Eu4Al2Si3 (P63/mmc)

The starting structure is that of Ba4Al5 (P63/mmc), with Ba replaced by Eu, and the Al on one of its sites replaced by Si.

VASP relaxed the atoms and the lattice in PBE+U, with PBE PAW potentials (Al, Si, Eu), a 520 eV cutoff, Gaussian smearing of 0.1 eV, U = 6 eV on Eu f and 6×6×2 k-points along the computed cell's own vectors. The spins are collinear and spin–orbit coupling is left out, so no moment has an orbital part. An atom's moment is the part within a sphere round it, so the atoms' moments needn't add up to the cell's. In a test, a search of spin orders like the one below ended with antiparallel spins for three in four known antiferromagnets, and with parallel ones for seven in eight ferromagnets.

Computing times, on virtual CPUs of a shared server
Method | k-points | Work | Runs | Total CPU time
PBE+U (VASP) | 6×6×2 | 1 cell of 18 atoms, relaxed | 6 | 19 h
A total includes any relaxation, mostly from another method's geometry, and further runs for band edges, spin states, other properties or references, whose cells and meshes can differ.

The PBE+U formation energy is against the pure elements, each relaxed by the same method, and has no fitted corrections. In a test on known compounds, such values lay typically 0.05 eV per atom from measured enthalpies, and over 0.18 in one case of ten. It doesn't show whether the crystal is stable against other compounds.

The crystal is hexagonal (P63/mmc). Its 18-atom cell in fractional coordinates:
a, b, c = 5.713, 5.713, 16.302 Å; α, β, γ = 90°, 90°, 120°
Al 0.3333 0.6667 0.8679
Al 0.6667 0.3333 0.3679
Al 0.3333 0.6667 0.6321
Al 0.6667 0.3333 0.1321
Si 0.4792 0.9584 0.25
Si 0.5208 0.4792 0.75
Si 0.9584 0.4792 0.75
Si 0.0416 0.5208 0.25
Si 0.4792 0.5208 0.25
Si 0.5208 0.0416 0.75
Eu 0 0 0.8529
Eu 0 0 0.3529
Eu 0 0 0.1471
Eu 0 0 0.6471
Eu 0.3333 0.6667 0.4325
Eu 0.6667 0.3333 0.9325
Eu 0.6667 0.3333 0.5675
Eu 0.3333 0.6667 0.0675

Spin moments in μB, in the same order of atoms:
PBE+U: 0.01 0.01 0.01 0.01 −0.01 −0.01 −0.01 −0.01 −0.01 −0.01 6.80 6.80 6.80 6.80 6.82 6.82 6.82 6.82

Property | Method and value
Net spin moment of the 18-atom cell | PBE+U gives 59.49 μB
Formation energy | PBE+U gives −0.248 eV/atom
Volume | PBE+U gives 25.60 Å³ per atom

In PBE+U the state given has parallel spins, and no gap or one of under 0.1 eV. Its spins started with sizes of 7 μB on Eu. The crystal was first relaxed from a start with parallel spins, and two other patterns of signs were then tried at that geometry. The first state is the one given. The nearest other had antiparallel spins that cancel, and lay 2 meV per atom of Eu above it. So small a difference leaves the true order open. The relaxation kept the symmetry of the atoms and their starting spins. Any distortions of under 0.02 Å were then averaged out.